Relaxed structures: Hf4Nb3C7

In Hf4Nb3C7, a fraction x of the Nb atoms was replaced by Ta. Every composition used one cell of 14 atoms with 3 of these sites, and the atoms and the lattice relaxed.

Hf4Nb3C7 (C2/m), relaxed in r2SCAN (VASP):
{"group": "C2/m", "cell": {"a": 10.717, "b": 3.223, "c": 9.671, "beta": 95.8}, "sites": [["C", "2c", 0, 0, 0.5], ["C", "4i", 0.0689, 0.5, 0.7873], ["C", "4i", 0.1392, 0, 0.0725], ["C", "4i", 0.2111, 0.5, 0.3553], ["Hf", "4i", 0.1432, 0.5, 0.5723], ["Hf", "4i", 0.2143, 0, 0.858], ["Nb", "2b", 0, 0.5, 0], ["Nb", "4i", 0.0703, 0, 0.2851]]}

Hf4Nb3C7 (C2/m), relaxed in PBEsol (VASP):
{"group": "C2/m", "cell": {"a": 10.65, "b": 3.201, "c": 9.606, "beta": 95.81}, "sites": [["C", "2c", 0, 0, 0.5], ["C", "4i", 0.0686, 0.5, 0.7875], ["C", "4i", 0.1388, 0, 0.0725], ["C", "4i", 0.2107, 0.5, 0.3551], ["Hf", "4i", 0.1434, 0.5, 0.5726], ["Hf", "4i", 0.2145, 0, 0.8581], ["Nb", "2b", 0, 0.5, 0], ["Nb", "4i", 0.0702, 0, 0.2855]]}

Hf4Nb3C7 (C2/m), relaxed in rev-vdW-DF2 (CP2K):
{"group": "C2/m", "cell": {"a": 10.721, "b": 3.224, "c": 9.671, "beta": 95.8}, "sites": [["C", "2c", 0, 0, 0.5], ["C", "4i", 0.0696, 0.5, 0.7871], ["C", "4i", 0.1398, 0, 0.0724], ["C", "4i", 0.2117, 0.5, 0.3556], ["Hf", "4i", 0.1433, 0.5, 0.5722], ["Hf", "4i", 0.2145, 0, 0.8579], ["Nb", "2b", 0, 0.5, 0], ["Nb", "4i", 0.0702, 0, 0.2853]]}

Hf4TaNb2C7 (Cm), relaxed in PBEsol (VASP):
{"group": "Cm", "cell": {"a": 10.646, "b": 3.2, "c": 9.605, "beta": 95.82}, "sites": [["C", "2a", 0.0002, 0, 0.4986], ["C", "2a", 0.0687, 0.5, 0.7876], ["C", "2a", 0.1388, 0, 0.0735], ["C", "2a", 0.2097, 0.5, 0.3545], ["C", "2a", 0.2892, 0, 0.6447], ["C", "2a", 0.361, 0.5, 0.9275], ["C", "2a", 0.4324, 0, 0.2134], ["Hf", "2a", 0.1432, 0.5, 0.5733], ["Hf", "2a", 0.2146, 0, 0.8583], ["Hf", "2a", 0.2859, 0.5, 0.1415], ["Hf", "2a", 0.3563, 0, 0.428], ["Nb", "2a", 0.0002, 0.5, 0.9987], ["Nb", "2a", 0.4295, 0.5, 0.7149], ["Ta", "2a", 0.0702, 0, 0.2856]]}

Hf4TaNb2C7 (Cm), relaxed in rev-vdW-DF2 (CP2K):
{"group": "Cm", "cell": {"a": 10.707, "b": 3.219, "c": 9.663, "beta": 95.81}, "sites": [["C", "2a", 0.0003, 0, 0.4972], ["C", "2a", 0.0698, 0.5, 0.7872], ["C", "2a", 0.1398, 0, 0.0745], ["C", "2a", 0.2095, 0.5, 0.3543], ["C", "2a", 0.2881, 0, 0.644], ["C", "2a", 0.3599, 0.5, 0.9278], ["C", "2a", 0.4327, 0, 0.2145], ["Hf", "2a", 0.1427, 0.5, 0.5732], ["Hf", "2a", 0.2146, 0, 0.8582], ["Hf", "2a", 0.2863, 0.5, 0.1416], ["Hf", "2a", 0.3564, 0, 0.4284], ["Nb", "2a", 0.0005, 0.5, 0.9984], ["Nb", "2a", 0.4292, 0.5, 0.7154], ["Ta", "2a", 0.0704, 0, 0.2853]]}

Hf4Ta2NbC7 (C2/m), relaxed in PBEsol (VASP):
{"group": "C2/m", "cell": {"a": 10.642, "b": 3.199, "c": 9.603, "beta": 95.81}, "sites": [["C", "2c", 0, 0, 0.5], ["C", "4i", 0.0677, 0.5, 0.7867], ["C", "4i", 0.139, 0, 0.0735], ["C", "4i", 0.2097, 0.5, 0.3547], ["Hf", "4i", 0.1435, 0.5, 0.5729], ["Hf", "4i", 0.2141, 0, 0.8587], ["Nb", "2b", 0, 0.5, 0], ["Ta", "4i", 0.0705, 0, 0.2853]]}

Hf4Ta2NbC7 (C2/m), relaxed in rev-vdW-DF2 (CP2K):
{"group": "C2/m", "cell": {"a": 10.692, "b": 3.215, "c": 9.652, "beta": 95.8}, "sites": [["C", "2c", 0, 0, 0.5], ["C", "4i", 0.0675, 0.5, 0.7855], ["C", "4i", 0.14, 0, 0.0743], ["C", "4i", 0.2095, 0.5, 0.3547], ["Hf", "4i", 0.1433, 0.5, 0.5726], ["Hf", "4i", 0.2138, 0, 0.8587], ["Nb", "2b", 0, 0.5, 0], ["Ta", "4i", 0.0708, 0, 0.2849]]}

Hf4Ta3C7 (C2/m), relaxed in PBEsol (VASP):
{"group": "C2/m", "cell": {"a": 10.638, "b": 3.198, "c": 9.6, "beta": 95.8}, "sites": [["C", "2c", 0, 0, 0.5], ["C", "4i", 0.0678, 0.5, 0.7877], ["C", "4i", 0.1379, 0, 0.0726], ["C", "4i", 0.2098, 0.5, 0.3547], ["Hf", "4i", 0.1437, 0.5, 0.573], ["Hf", "4i", 0.2146, 0, 0.8583], ["Ta", "2b", 0, 0.5, 0], ["Ta", "4i", 0.0702, 0, 0.2866]]}

Hf4Ta3C7 (C2/m), relaxed in rev-vdW-DF2 (CP2K):
{"group": "C2/m", "cell": {"a": 10.678, "b": 3.211, "c": 9.638, "beta": 95.8}, "sites": [["C", "2c", 0, 0, 0.5], ["C", "4i", 0.0675, 0.5, 0.7877], ["C", "4i", 0.1377, 0, 0.0727], ["C", "4i", 0.2096, 0.5, 0.3545], ["Hf", "4i", 0.1436, 0.5, 0.5729], ["Hf", "4i", 0.2146, 0, 0.8582], ["Ta", "2b", 0, 0.5, 0], ["Ta", "4i", 0.0703, 0, 0.2864]]}
